Relaxed structures: Mg2Sb3As

In Mg2Sb3As, every Sb atom was replaced by P or Bi. Each began in the structure of Mg2Sb3As, and the atoms and the lattice relaxed within its symmetry.

Mg2Sb3As (C2), relaxed in rVV10 (VASP):
{"group": "C2", "cell": {"a": 9.614, "b": 8.801, "c": 4.979, "beta": 120.82}, "sites": [["As", "2b", 0, 0.1947, 0.5], ["Mg", "4c", 0.2332, 0.2506, 0.3643], ["Sb", "2a", 0, 0.7925, 0], ["Sb", "4c", 0.22, 0.0058, 0.9575]]}

Mg2Sb3As (C2), relaxed in SCAN (VASP):
{"group": "C2", "cell": {"a": 9.468, "b": 8.647, "c": 4.897, "beta": 120.11}, "sites": [["As", "2b", 0, 0.1945, 0.5], ["Mg", "4c", 0.2355, 0.2492, 0.3682], ["Sb", "2a", 0, 0.7928, 0], ["Sb", "4c", 0.2153, 0.0072, 0.9482]]}

Mg2Sb3As (C2), relaxed in OFR2 (VASP):
{"group": "C2", "cell": {"a": 9.404, "b": 8.637, "c": 4.871, "beta": 120.63}, "sites": [["As", "2b", 0, 0.1939, 0.5], ["Mg", "4c", 0.2342, 0.2494, 0.3645], ["Sb", "2a", 0, 0.7947, 0], ["Sb", "4c", 0.2184, 0.0063, 0.9532]]}

Mg2Sb3As (C2), relaxed in HSEsol+SOC (our DFT code):
{"group": "C2", "cell": {"a": 9.405, "b": 8.617, "c": 4.867, "beta": 120.59}, "sites": [["As", "2b", 0, 0.1922, 0.5], ["Mg", "4c", 0.2341, 0.2499, 0.3649], ["Sb", "2a", 0, 0.7955, 0], ["Sb", "4c", 0.2155, 0.0062, 0.9507]]}

Mg2Sb3As (C2), relaxed in LDA (CP2K):
{"group": "C2", "cell": {"a": 9.35, "b": 8.613, "c": 4.89, "beta": 121.37}, "sites": [["As", "2b", 0, 0.1906, 0.5], ["Mg", "4c", 0.2305, 0.2522, 0.3597], ["Sb", "2a", 0, 0.7943, 0], ["Sb", "4c", 0.2213, 0.0053, 0.9603]]}

Mg2AsP3 (C2), relaxed in PBEsol (our DFT code):
{"group": "C2", "cell": {"a": 8.998, "b": 7.505, "c": 4.423, "beta": 119.2}, "sites": [["As", "2a", 0, 0.8023, 0], ["Mg", "4c", 0.2413, 0.2527, 0.3642], ["P", "2b", 0, 0.1838, 0.5], ["P", "4c", 0.1774, 0.0042, 0.9189]]}

Mg2AsP3 (C2), relaxed in r2SCAN (our DFT code):
{"group": "C2", "cell": {"a": 9.037, "b": 7.6, "c": 4.439, "beta": 119.16}, "sites": [["As", "2a", 0, 0.8066, 0], ["Mg", "4c", 0.2422, 0.2519, 0.3638], ["P", "2b", 0, 0.1812, 0.5], ["P", "4c", 0.1765, 0.0042, 0.9176]]}

Mg2AsP3 (C2), relaxed in rVV10 (VASP):
{"group": "C2", "cell": {"a": 9.096, "b": 7.587, "c": 4.496, "beta": 119.29}, "sites": [["As", "2a", 0, 0.8009, 0], ["Mg", "4c", 0.2406, 0.2526, 0.3615], ["P", "2b", 0, 0.184, 0.5], ["P", "4c", 0.1784, 0.005, 0.9181]]}

Mg2AsP3 (C2), relaxed in OFR2 (VASP):
{"group": "C2", "cell": {"a": 8.966, "b": 7.532, "c": 4.417, "beta": 119.34}, "sites": [["As", "2a", 0, 0.8037, 0], ["Mg", "4c", 0.2417, 0.2522, 0.3639], ["P", "2b", 0, 0.1835, 0.5], ["P", "4c", 0.1792, 0.0042, 0.9205]]}

Mg2AsP3 (C2), relaxed in HSEsol+SOC (our DFT code):
{"group": "C2", "cell": {"a": 8.964, "b": 7.526, "c": 4.411, "beta": 119.22}, "sites": [["As", "2a", 0, 0.806, 0], ["Mg", "4c", 0.2419, 0.2522, 0.3638], ["P", "2b", 0, 0.1815, 0.5], ["P", "4c", 0.1767, 0.004, 0.9181]]}

Mg2AsP3 (C2), relaxed in LDA (CP2K):
{"group": "C2", "cell": {"a": 8.92, "b": 7.505, "c": 4.435, "beta": 119.55}, "sites": [["As", "2a", 0, 0.8029, 0], ["Mg", "4c", 0.2421, 0.2538, 0.365], ["P", "2b", 0, 0.1811, 0.5], ["P", "4c", 0.1783, 0.0042, 0.9208]]}

Mg2Bi3As (C2), relaxed in PBEsol (our DFT code):
{"group": "C2", "cell": {"a": 9.172, "b": 9.265, "c": 4.907, "beta": 121.99}, "sites": [["As", "2a", 0, 0.8189, 0], ["Bi", "2b", 0, 0.1956, 0.5], ["Bi", "4c", 0.2459, 0.4924, 0.9787], ["Mg", "4c", 0.2213, 0.7503, 0.6055]]}

Mg2Bi3As (C2), relaxed in r2SCAN (our DFT code):
{"group": "C2", "cell": {"a": 9.613, "b": 9.06, "c": 4.981, "beta": 120.9}, "sites": [["As", "2b", 0, 0.1902, 0.5], ["Bi", "2a", 0, 0.7916, 0], ["Bi", "4c", 0.2294, 0.0078, 0.9639], ["Mg", "4c", 0.2251, 0.2513, 0.3585]]}

Mg2Bi3As (C2), relaxed in rVV10 (VASP):
{"group": "C2", "cell": {"a": 9.676, "b": 9.149, "c": 5.043, "beta": 121.19}, "sites": [["As", "2a", 0, 0.8085, 0], ["Bi", "2b", 0, 0.2118, 0.5], ["Bi", "4c", 0.2366, 0.9932, 0.9975], ["Mg", "4c", 0.2221, 0.7467, 0.5906]]}

Mg2Bi3As (C2), relaxed in SCAN (VASP):
{"group": "C2", "cell": {"a": 9.598, "b": 8.963, "c": 4.973, "beta": 120.64}, "sites": [["As", "2b", 0, 0.1928, 0.5], ["Bi", "2a", 0, 0.7883, 0], ["Bi", "4c", 0.2289, 0.0081, 0.9624], ["Mg", "4c", 0.2255, 0.2513, 0.36]]}

Mg2Bi3As (C2), relaxed in HSEsol+SOC (our DFT code):
{"group": "C2", "cell": {"a": 9.352, "b": 9.028, "c": 4.865, "beta": 120.53}, "sites": [["As", "2a", 0, 0.8123, 0], ["Bi", "2b", 0, 0.2105, 0.5], ["Bi", "4c", 0.2395, 0.993, 0.9988], ["Mg", "4c", 0.2185, 0.7457, 0.592]]}

Mg2Bi3As (C2), relaxed in LDA (CP2K):
{"group": "C2", "cell": {"a": 9.333, "b": 8.991, "c": 4.947, "beta": 121.6}, "sites": [["As", "2a", 0, 0.8147, 0], ["Bi", "2b", 0, 0.2048, 0.5], ["Bi", "4c", 0.2398, 0.9934, 0.0007], ["Mg", "4c", 0.2209, 0.7469, 0.5934]]}

Mg2Bi3As (C2), held on the lattice of Mg2Sb3As, relaxed in HSE06 (our DFT code):
{"group": "C2", "cell": {"a": 9.515, "b": 8.682, "c": 4.9, "beta": 120.28}, "sites": [["As", "2b", 0, 0.1959, 0.5], ["Bi", "2a", 0, 0.7806, 0], ["Bi", "4c", 0.2274, 0.0075, 0.9653], ["Mg", "4c", 0.2255, 0.2543, 0.3628]]}

Mg2Bi3As (C2), held on the lattice of Mg2Sb3As, relaxed in PBEsol (our DFT code):
{"group": "C2", "cell": {"a": 9.38, "b": 8.651, "c": 4.886, "beta": 120.99}, "sites": [["As", "2b", 0, 0.1935, 0.5], ["Bi", "2a", 0, 0.7793, 0], ["Bi", "4c", 0.2385, 0.007, 0.9813], ["Mg", "4c", 0.2221, 0.2567, 0.3556]]}

Mg2Bi3As (C2), held on the lattice of Mg2Sb3As, relaxed in r2SCAN (our DFT code):
{"group": "C2", "cell": {"a": 9.527, "b": 8.729, "c": 4.904, "beta": 120.27}, "sites": [["As", "2b", 0, 0.1967, 0.5], ["Bi", "2a", 0, 0.7814, 0], ["Bi", "4c", 0.2288, 0.0077, 0.9653], ["Mg", "4c", 0.2259, 0.2532, 0.363]]}

Mg2Bi3As (C2), held on the lattice of Mg2Sb3As, relaxed in rVV10 (VASP):
{"group": "C2", "cell": {"a": 9.615, "b": 8.798, "c": 4.979, "beta": 120.82}, "sites": [["As", "2b", 0, 0.198, 0.5], ["Bi", "2a", 0, 0.7774, 0], ["Bi", "4c", 0.2355, 0.0066, 0.9777], ["Mg", "4c", 0.2233, 0.2558, 0.3596]]}

Mg2Bi3As (C2), held on the lattice of Mg2Sb3As, relaxed in OFR2 (VASP):
{"group": "C2", "cell": {"a": 9.404, "b": 8.637, "c": 4.871, "beta": 120.63}, "sites": [["As", "2b", 0, 0.1965, 0.5], ["Bi", "2a", 0, 0.7804, 0], ["Bi", "4c", 0.2336, 0.0073, 0.9726], ["Mg", "4c", 0.2251, 0.2543, 0.3604]]}

Mg2Bi3As (C2), held on the lattice of Mg2Sb3As, relaxed in HSEsol+SOC (our DFT code):
{"group": "C2", "cell": {"a": 9.414, "b": 8.623, "c": 4.862, "beta": 120.63}, "sites": [["As", "2b", 0, 0.1947, 0.5], ["Bi", "2a", 0, 0.7715, 0], ["Bi", "4c", 0.2348, 0.0079, 0.9795], ["Mg", "4c", 0.2217, 0.259, 0.3577]]}

Mg2Bi3As (C2), held on the lattice of Mg2Sb3As, relaxed in LDA (CP2K):
{"group": "C2", "cell": {"a": 9.345, "b": 8.614, "c": 4.893, "beta": 121.42}, "sites": [["As", "2b", 0, 0.1927, 0.5], ["Bi", "2a", 0, 0.7829, 0], ["Bi", "4c", 0.2369, 0.0064, 0.9792], ["Mg", "4c", 0.2224, 0.2558, 0.355]]}
